Ti3MoSi2C6 (C2)

The starting structure is that of SiC (F-43m), with 1/2 of the Si replaced by Ti and 1/6 of the Si replaced by Mo in one ordered arrangement.

We optimised the atoms and lattice with plane-wave r2SCAN in our DFT code, keeping the symmetry. For comparison we relaxed it with PBEsol (our DFT code) and the machine-learned potential PET-OMAD-S.

Computing times, on virtual CPUs of a shared Intel Xeon (Granite Rapids) server
Method | k-points | One run
r2SCAN (our DFT code) | 8×8×5 | 2.7 min on 2 CPUs
r2SCAN (VASP) | 8×8×5 | not given
PBEsol (our DFT code) | 8×8×5 | 82 s on 2 CPUs
r2SCAN+D3(BJ)-ATM (our DFT code) | 8×8×5 | 63 s on 2 CPUs
PET-OMAD-S | n/a | under 1 s on 1 CPU
One run is the wall time to compute the 12-atom cell from scratch, at fixed geometry with those k-points, plus any analysis of its bands, orbitals and charges, which differs between methods.

The formation energy's elemental references include diamond-cubic C. The density of states is a broadened average over interpolated bands, and can be 20% or more from the value at the Fermi level itself.

data_Ti3MoSi2C6
_symmetry_space_group_name_H-M 'C2'
_symmetry_Int_Tables_number 5
_cell_length_a 10.243
_cell_length_b 4.576
_cell_length_c 6.549
_cell_angle_alpha 90
_cell_angle_beta 108.25
_cell_angle_gamma 90
loop_
_atom_site_label
_atom_site_fract_x
_atom_site_fract_y
_atom_site_fract_z
C1 0.0104 0.9894 0.252
C2 0.3253 0.0039 0.4225
C3 0.1629 0.5084 0.1035
Si1 0.329 0.2522 0.655
Ti1 0.3329 0.2437 0.164
Ti2 0 0.2569 0.5
Mo1 0 0.248 0

Property | r2SCAN | PBEsol | PET-OMAD-S
Formation energy (eV/atom) | −0.073 | 0.070 | 0.029
Volume per atom (Å³) | 12.15 | 11.98 | 12.01
Bulk modulus (GPa) | n/a | n/a | 187
Density of states within 0.4 eV of E_F (states/eV per atom) | 0.43 | 0.45 | n/a

It has no band gap in r2SCAN, and the states at the Fermi level are mainly Ti d and Mo d.

At 0 K, PET-OMAD-S finds no imaginary vibration at the zone centre.